Computed properties of LaTaP2I2 (R-3m)

LaTaP2I2 was built from GdTaP2Cl2 (R-3m; itself made from CeO2 by substitution) by replacing Gd by La, then replacing Cl by I.

How was it computed?
PBE: plane-wave DFT (our DFT code), gave the structure
r2SCAN: meta-GGA DFT (our DFT code), at the PBE geometry
RPBE: plane-wave DFT (GPAW), relaxed for itself

Computing times, on virtual CPUs of a shared Intel Xeon (Granite Rapids) server
Method | k-points | One run
PBE (our DFT code) | 9×9×9 | 74 s on 1 CPU
RPBE (GPAW) | 9×9×9 | not given
r2SCAN (our DFT code) | 9×9×9 | 3.7 min on 2 CPUs
One run is the wall time to compute the 6-atom cell from scratch, at fixed geometry with those k-points, plus any analysis of its bands, orbitals and charges, which differs between methods.

The cell's proportions changed by 22% as it relaxed. A machine-learned potential finds that this structure, once disturbed, distorts and gains at least 247 meV per atom. The density of states is a broadened average over interpolated bands, and can be 20% or more from the value at the Fermi level itself. The orbitals' densities at the program's own Fermi level add up to more than the PBE density of states. Two such values in three are over 10% too low, and some by half. The formation energy's elemental references include the I2 molecule and orthorhombic P.

What does the calculation predict?
Formation energy (eV/atom): PBE gives −0.287, RPBE gives −0.189
Volume per atom (Å³): PBE gives 26.00, RPBE gives 27.12
Density of states at E_F (states/eV per atom): PBE gives 0.23, r2SCAN gives 0.15, RPBE gives 0.18

It has no band gap in PBE, and the states at the Fermi level are mainly Ta d and P p. The machine-learned potential SevenNet-l3i5 has no result, as it relaxes the parent to another structure.

Where are the atoms?
data_LaTaP2I2
_symmetry_space_group_name_H-M 'R-3m'
_symmetry_Int_Tables_number 166
_cell_length_a 5.253
_cell_length_b 5.253
_cell_length_c 19.58
_cell_angle_alpha 90
_cell_angle_beta 90
_cell_angle_gamma 120
loop_
_atom_site_label
_atom_site_fract_x
_atom_site_fract_y
_atom_site_fract_z
P1 0 0 0.3766
I1 0 0 0.1904
La1 0 0 0
Ta1 0 0 0.5